Relaxed structures: Pd3Ni5

The amount of Co in Pd3Ni5 was varied, by putting it in place of one Pd atom (next to 4 Ni and 8 Pd) in cells of 32 and 16 atoms. In each cell the atoms and the lattice relaxed.

Co substituting for Pd (next to 4 Ni and 8 Pd) in Pd3Ni5 (Pm), 8.33% Co, spin-polarized, relaxed in PBEsol:
32
Lattice="-4.4586 5.2039 0.0236 -4.4586 -5.2039 0.0236 4.4147 0 8.2958" pbc="T T T"
Ni -3.697 -3.912 1.103
Ni -3.698 -1.304 1.106
Ni -1.524 0 1.127
Ni -3.698 1.304 1.106
Ni -3.697 3.912 1.103
Ni -5.979 -2.6 1.162
Ni -5.992 0 1.152
Ni -5.979 2.6 1.162
Ni -3.013 -2.601 3.025
Ni -0.727 -1.3 3
Ni -2.994 0 3.021
Ni 1.493 0 3.048
Ni -0.727 1.3 3
Ni -3.013 2.601 3.025
Ni -5.211 -1.265 3.052
Ni -5.211 1.265 3.052
Pd -1.481 -2.627 5.086
Co -5.94 0 5.103
Pd -1.479 0 5.1
Pd -1.481 2.627 5.086
Pd -3.727 -1.285 5.187
Pd 0.792 -1.286 5.183
Pd -3.727 1.285 5.187
Pd 0.792 1.286 5.183
Pd -0.839 -3.913 7.364
Ni 1.415 -2.611 7.4
Pd -0.823 -1.305 7.396
Ni -3.042 0 7.417
Ni 1.416 0 7.39
Pd -0.823 1.305 7.396
Ni 1.415 2.611 7.4
Pd -0.839 3.913 7.364

Co substituting for Pd (next to 4 Ni and 8 Pd) in Pd3Ni5 (Pm), 16.7% Co, spin-polarized, relaxed in PBEsol:
16
Lattice="-4.4274 2.5918 0.044 4.4274 2.5918 -0.044 0.082 -2.5918 -8.309" pbc="T T T"
Ni 0.82 -1.302 -7.23
Ni -1.441 0 -7.181
Ni 2.999 0 -7.212
Ni 0.82 1.302 -7.23
Ni 1.517 0 -5.327
Ni -0.668 1.262 -5.273
Ni 3.759 1.33 -5.317
Ni 1.551 2.592 -5.267
Co -1.391 0 -3.237
Pd -1.388 2.592 -3.236
Pd -3.587 1.297 -3.094
Pd 0.84 1.295 -3.138
Pd -0.804 1.288 -0.965
Pd -0.804 3.896 -0.965
Ni -2.997 2.592 -0.869
Ni 1.43 2.592 -0.93
